Relaxed structures: InGaAlAs3

In InGaAlAs3, a fraction x of the As atoms was replaced by Sb. Every composition used one cell of 12 atoms with 6 of these sites, and the atoms and the lattice relaxed.

InGaAlAs3 (Pm), relaxed in r2SCAN (VASP):
{"group": "Pm", "cell": {"a": 7.126, "b": 4.112, "c": 10.07, "beta": 90.04}, "sites": [["Al", "1a", 0.0038, 0, 0.2442], ["Al", "1a", 0.6665, 0, 0.9164], ["As", "1a", 0.0014, 0, 0.9971], ["As", "1a", 0.3172, 0, 0.3456], ["As", "1a", 0.6536, 0, 0.6727], ["As", "1b", 0.1776, 0.5, 0.6735], ["As", "1b", 0.5002, 0.5, 0.9902], ["As", "1b", 0.8495, 0.5, 0.3211], ["Ga", "1a", 0.3302, 0, 0.5907], ["Ga", "1b", 0.1675, 0.5, 0.9168], ["In", "1b", 0.497, 0.5, 0.2506], ["In", "1b", 0.8353, 0.5, 0.5811]]}

InGaAlSbAs2 (Pm), relaxed in PBEsol (VASP):
{"group": "Pm", "cell": {"a": 7.303, "b": 4.23, "c": 10.312, "beta": 90.19}, "sites": [["Al", "1a", 0.0188, 0, 0.2385], ["Al", "1a", 0.6645, 0, 0.9203], ["As", "1a", 0.0037, 0, 0.9965], ["As", "1a", 0.3258, 0, 0.3384], ["As", "1a", 0.6471, 0, 0.6789], ["As", "1b", 0.5012, 0.5, 0.9902], ["Ga", "1a", 0.3391, 0, 0.5798], ["Ga", "1b", 0.1705, 0.5, 0.9249], ["In", "1b", 0.489, 0.5, 0.2439], ["In", "1b", 0.8164, 0.5, 0.5923], ["Sb", "1b", 0.1763, 0.5, 0.6715], ["Sb", "1b", 0.8475, 0.5, 0.3248]]}

InGaAlSb2As (Pm), relaxed in PBEsol (VASP):
{"group": "Pm", "cell": {"a": 7.505, "b": 4.318, "c": 10.603, "beta": 90.06}, "sites": [["Al", "1a", 0.0042, 0, 0.7598], ["Al", "1a", 0.6521, 0, 0.0735], ["As", "1b", 0.1822, 0.5, 0.327], ["As", "1b", 0.4958, 0.5, 0.0093], ["Ga", "1a", 0.3216, 0, 0.4047], ["Ga", "1b", 0.1811, 0.5, 0.093], ["In", "1b", 0.4934, 0.5, 0.7596], ["In", "1b", 0.8497, 0.5, 0.4102], ["Sb", "1a", 0.005, 0, 0.011], ["Sb", "1a", 0.319, 0, 0.6542], ["Sb", "1a", 0.6529, 0, 0.3227], ["Sb", "1b", 0.8429, 0.5, 0.6751]]}

In2Ga2Al2Sb5As (Pm), relaxed in PBEsol (VASP):
{"group": "Pm", "cell": {"a": 7.597, "b": 4.38, "c": 10.71, "beta": 90.09}, "sites": [["Al", "1a", 0.0046, 0, 0.7606], ["Al", "1a", 0.6672, 0, 0.082], ["As", "1b", 0.1783, 0.5, 0.3278], ["Ga", "1a", 0.319, 0, 0.4012], ["Ga", "1b", 0.1683, 0.5, 0.0973], ["In", "1b", 0.4942, 0.5, 0.7448], ["In", "1b", 0.8501, 0.5, 0.4139], ["Sb", "1a", 0.0066, 0, 0.0111], ["Sb", "1a", 0.3152, 0, 0.6492], ["Sb", "1a", 0.655, 0, 0.3292], ["Sb", "1b", 0.4947, 0.5, 0.0067], ["Sb", "1b", 0.847, 0.5, 0.6763]]}

InGaAlSb3 (Pm), relaxed in PBEsol (VASP):
{"group": "Pm", "cell": {"a": 7.671, "b": 4.434, "c": 10.844, "beta": 90.06}, "sites": [["Al", "1a", 0.0042, 0, 0.7556], ["Al", "1a", 0.6668, 0, 0.0829], ["Ga", "1a", 0.3302, 0, 0.4097], ["Ga", "1b", 0.1672, 0.5, 0.084], ["In", "1b", 0.4969, 0.5, 0.7489], ["In", "1b", 0.8351, 0.5, 0.4187], ["Sb", "1a", 0.0033, 0, 0.004], ["Sb", "1a", 0.3212, 0, 0.655], ["Sb", "1a", 0.6554, 0, 0.3291], ["Sb", "1b", 0.176, 0.5, 0.3277], ["Sb", "1b", 0.4978, 0.5, 0.0075], ["Sb", "1b", 0.8459, 0.5, 0.6769]]}
